Monoclinic Nb4Mo3WB4 from first principles

This crystal was modelled from TaMoB (Cmcm) by replacing Ta by Nb, then replacing 25% of the Mo by W in an ordered pattern.

How was it computed?
We optimised the atoms and lattice with plane-wave r2SCAN in VASP, keeping the symmetry. For comparison we relaxed it with the machine-learned potential PET-MAD-S 1.6.

Computing times, on virtual CPUs of a shared Intel Xeon server
Method | k-points | One run
r2SCAN (VASP) | 7×7×4 | 3.7 min on 6 CPUs
TM (VASP) | 7×7×4 | 7.9 min on 4 CPUs
PET-MAD-S 1.6 | n/a | under 1 s on 1 CPU
One run is the wall time to compute the 12-atom cell from scratch, at fixed geometry with those k-points, plus any analysis of its bands, orbitals and charges, which differs between methods.

The density of states is a broadened average over interpolated bands, and can be 20% or more from the value at the Fermi level itself.

What does the calculation predict?
Formation energy (eV/atom): r2SCAN gives −0.560, PET-MAD-S 1.6 gives −0.558
Volume per atom (Å³): r2SCAN gives 12.89, PET-MAD-S 1.6 gives 12.84
Bulk modulus (GPa): PET-MAD-S 1.6 gives 215
Density of states within 0.4 eV of E_F (states/eV per atom): r2SCAN gives 0.33

It has no band gap in r2SCAN, and the states at the Fermi level are mainly Nb d and Mo d.

What is known of its stability?
At 0 K, PET-MAD-S 1.6 finds no imaginary vibration in a supercell of 48 atoms.

Where are the atoms?
data_Nb4Mo3WB4
_symmetry_space_group_name_H-M 'Cm'
_symmetry_Int_Tables_number 8
_cell_length_a 6.511
_cell_length_b 6.345
_cell_length_c 7.662
_cell_angle_alpha 90
_cell_angle_beta 102.24
_cell_angle_gamma 90
loop_
_atom_site_label
_atom_site_fract_x
_atom_site_fract_y
_atom_site_fract_z
B1 0.3578 0 0.9315
B2 0.8583 0 0.9328
B3 0.3919 0.2499 0.0677
W1 0.2748 0 0.598
Mo1 0.7748 0 0.5982
Mo2 0.4751 0.25 0.4016
Nb1 0.1682 0 0.1728
Nb2 0.6679 0 0.1724
Nb3 0.0821 0.25 0.8279